Relaxed structures: Na4PBr

In Na4PBr, one Br atom in 4 was replaced by S or Te. All runs used one cell of 24 atoms, in which the atoms and the lattice relaxed.

Na4PBr (R-3m), relaxed in PBEsol (GPAW):
{"group": "R-3m", "cell": {"a": 4.893, "c": 24.508}, "sites": [["Br", "3b", 0, 0, 0.5], ["Na", "6c", 0, 0, 0.1098], ["Na", "6c", 0, 0, 0.3555], ["P", "3a", 0, 0, 0]]}

S substituting for Br in Na4PBr (R-3m), 1 in 4, spin-polarized, relaxed in PBEsol (GPAW):
{"group": "R-3m", "cell": {"a": 9.635, "c": 24.065}, "sites": [["Br", "9d", 0, 0.5, 0.5], ["Na", "6c", 0, 0, 0.114], ["Na", "6c", 0, 0, 0.3633], ["Na", "18h", 0.0027, 0.5013, 0.3628], ["Na", "18h", 0.0331, 0.5166, 0.1139], ["P", "3a", 0, 0, 0], ["P", "9e", 0, 0.5, 0], ["S", "3b", 0, 0, 0.5]]}

Te substituting for Br in Na4PBr (R-3m), 1 in 4, spin-polarized, relaxed in PBEsol (GPAW) (doubtful):
{"group": "R-3m", "cell": {"a": 9.705, "c": 24.795}, "sites": [["Br", "9d", 0, 0.5, 0.5], ["Na", "6c", 0, 0, 0.1104], ["Na", "6c", 0, 0, 0.3668], ["Na", "18h", 0.0029, 0.5015, 0.3587], ["Na", "18h", 0.0061, 0.503, 0.1113], ["P", "3a", 0, 0, 0], ["P", "9e", 0, 0.5, 0], ["Te", "3b", 0, 0, 0.5]]}
